Relaxed structures: In5As2Sb3

In In5As2Sb3, every As atom was replaced by N or P. Each began in the structure of In5As2Sb3, and the atoms and the lattice relaxed within its symmetry.

In5As2Sb3 (I-4m2), relaxed in LAK (VASP):
{"group": "I-4m2", "cell": {"a": 4.601, "c": 32.527}, "sites": [["As", "4f", 0, 0.5, 0.6513], ["In", "2b", 0, 0, 0.5], ["In", "4e", 0, 0, 0.1053], ["In", "4e", 0, 0, 0.3026], ["Sb", "2c", 0, 0.5, 0.25], ["Sb", "4f", 0, 0.5, 0.0527]]}

In5As2Sb3 (I-4m2), relaxed in LDA (SIESTA):
{"group": "I-4m2", "cell": {"a": 4.473, "c": 31.442}, "sites": [["As", "4f", 0, 0.5, 0.1513], ["In", "2a", 0, 0, 0], ["In", "4e", 0, 0, 0.1975], ["In", "4e", 0, 0, 0.3948], ["Sb", "2d", 0, 0.5, 0.75], ["Sb", "4f", 0, 0.5, 0.5526]]}

In5N2Sb3 (I-4m2), relaxed in LAK (VASP):
{"group": "I-4m2", "cell": {"a": 4.231, "c": 30.769}, "sites": [["In", "2a", 0, 0, 0], ["In", "4e", 0, 0, 0.19], ["In", "4e", 0, 0, 0.3775], ["N", "4f", 0, 0.5, 0.1556], ["Sb", "2d", 0, 0.5, 0.75], ["Sb", "4f", 0, 0.5, 0.5601]]}

In5N2Sb3 (I-4m2), relaxed in LDA (SIESTA):
{"group": "I-4m2", "cell": {"a": 4.071, "c": 30.53}, "sites": [["In", "2a", 0, 0, 0], ["In", "4e", 0, 0, 0.1889], ["In", "4e", 0, 0, 0.3772], ["N", "4f", 0, 0.5, 0.1551], ["Sb", "2d", 0, 0.5, 0.75], ["Sb", "4f", 0, 0.5, 0.5598]]}

In5P2Sb3 (I-4m2), relaxed in LAK (VASP):
{"group": "I-4m2", "cell": {"a": 4.534, "c": 32.055}, "sites": [["In", "2b", 0, 0, 0.5], ["In", "4e", 0, 0, 0.108], ["In", "4e", 0, 0, 0.3038], ["P", "4f", 0, 0.5, 0.6521], ["Sb", "2c", 0, 0.5, 0.25], ["Sb", "4f", 0, 0.5, 0.054]]}

In5P2Sb3 (I-4m2), relaxed in LDA (SIESTA):
{"group": "I-4m2", "cell": {"a": 4.407, "c": 31.125}, "sites": [["In", "2a", 0, 0, 0], ["In", "4e", 0, 0, 0.1962], ["In", "4e", 0, 0, 0.3922], ["P", "4f", 0, 0.5, 0.152], ["Sb", "2d", 0, 0.5, 0.75], ["Sb", "4f", 0, 0.5, 0.5539]]}

In5P2Sb3 (I-4m2), held on the lattice of In5As2Sb3, relaxed in PBE (VASP):
{"group": "I-4m2", "cell": {"a": 4.574, "c": 32.183}, "sites": [["In", "2a", 0, 0, 0], ["In", "4e", 0, 0, 0.1962], ["In", "4e", 0, 0, 0.3921], ["P", "4f", 0, 0.5, 0.1521], ["Sb", "2d", 0, 0.5, 0.75], ["Sb", "4f", 0, 0.5, 0.5539]]}

In5P2Sb3 (I-4m2), held on the lattice of In5As2Sb3, relaxed in LAK (VASP):
{"group": "I-4m2", "cell": {"a": 4.601, "c": 32.522}, "sites": [["In", "2b", 0, 0, 0.5], ["In", "4e", 0, 0, 0.1078], ["In", "4e", 0, 0, 0.3039], ["P", "4f", 0, 0.5, 0.6519], ["Sb", "2c", 0, 0.5, 0.25], ["Sb", "4f", 0, 0.5, 0.0539]]}

In5P2Sb3 (I-4m2), held on the lattice of In5As2Sb3, relaxed in LDA (SIESTA):
{"group": "I-4m2", "cell": {"a": 4.473, "c": 31.442}, "sites": [["In", "2b", 0, 0, 0.5], ["In", "4e", 0, 0, 0.1077], ["In", "4e", 0, 0, 0.3037], ["P", "4f", 0, 0.5, 0.652], ["Sb", "2c", 0, 0.5, 0.25], ["Sb", "4f", 0, 0.5, 0.0538]]}
